La2Tl2V3O10 (I4/mmm)

The starting structure is that of K2La2Ti3O10 (I4/mmm), with Ti replaced by V, and K replaced by Tl.

VASP relaxed the atoms and the lattice in PBE+U, with PBE PAW potentials (O, V_pv, La, Tl_d), a 520 eV cutoff, Gaussian smearing of 0.05 eV, U = 3.25 eV on V d and 6×6×6 k-points along the computed cell's own vectors. r2SCAN was run once at that geometry, with no U, from the same starting spins. The spins are collinear and spin–orbit coupling is left out, so no moment has an orbital part. An atom's moment is the part within a sphere round it, so the atoms' moments needn't add up to the cell's. In a test, such moments on V to Ni lay typically 0.2 to 0.4 μB from measured ordered moments. In a test, a search of spin orders like the one below ended with antiparallel spins for three in four known antiferromagnets, and with parallel ones for seven in eight ferromagnets.

Computing times, on virtual CPUs of a shared Intel Xeon server
Method | k-points | Work | Runs | Total CPU time
PBE+U (VASP) | 6×6×6 | 1 cell of 17 atoms, relaxed | 5 | 4.4 h
r2SCAN (VASP) | 6×6×6 | 1 cell of 17 atoms, fixed geometry | 1 | 2.4 h
A total includes any relaxation, mostly from another method's geometry, and further runs for band edges, spin states, other properties or references, whose cells and meshes can differ.

A machine-learned potential finds that the relaxed structure, once disturbed, distorts and gains about 5 meV per atom or more. The PBE+U formation energy is against the pure elements, each relaxed by the same method but with no U on V. It includes the fitted corrections of Wang et al. (2021) that the Materials Project uses: −0.687 eV for each O and −1.700 eV for each V. In a test on known compounds, such values lay typically 0.05 eV per atom from measured enthalpies, and over 0.18 in one case of ten. It doesn't show whether the crystal is stable against other compounds.

The crystal is tetragonal (I4/mmm). Its 17-atom cell in extended XYZ format, in Å:
17
Lattice="0 -3.952 0 -3.952 0 0 1.976 -1.976 -15.4422" pbc="T T T"
O 0 -3.952 -5.739
O -1.976 -1.976 -9.703
O 0 -1.976 -3.628
O -1.976 -3.952 -3.628
O -1.976 -3.952 -11.814
O 0 -1.976 -11.814
O 0 -3.952 -1.862
O -1.976 0 0
O 0 -1.976 0
O -1.976 -1.976 -13.581
V -1.976 -1.976 -11.439
V 0 -3.952 -4.003
V 0 0 0
La -1.976 -1.976 -2.037
La 0 -3.952 -13.405
Tl -1.976 -1.976 -6.203
Tl 0 -3.952 -9.239

Spin moments in μB, in the same order of atoms:
PBE+U: −0.08 −0.08 0.01 0.01 0.01 0.01 −0.04 0.02 0.02 −0.04 1.01 1.01 0.98 0.01 0.01 0.00 0.00
r2SCAN: −0.09 −0.09 0.02 0.02 0.02 0.02 −0.04 0.02 0.02 −0.04 0.99 0.99 0.98 0.01 0.01 0.00 0.00

Property | Method and value
Net spin moment of the 17-atom cell | PBE+U gives 3.00 μB, r2SCAN gives 3.00 μB
Formation energy | PBE+U gives −2.679 eV/atom
Volume | PBE+U gives 14.19 Å³ per atom

In PBE+U the state given has parallel spins, and a gap at the computed k-points. Its spins started with sizes of 3 μB on V. The crystal was first relaxed from a start with parallel spins, and two other patterns of signs were then tried at that geometry. The first state is the one given. The nearest other had antiparallel spins that don't cancel, with a net moment of 1.00 μB for this cell, and lay within 1 meV per atom of V of it, above or below. So small a difference leaves the true order open. The relaxation kept the symmetry of the atoms and their starting spins. Any distortions of under 0.02 Å were then averaged out.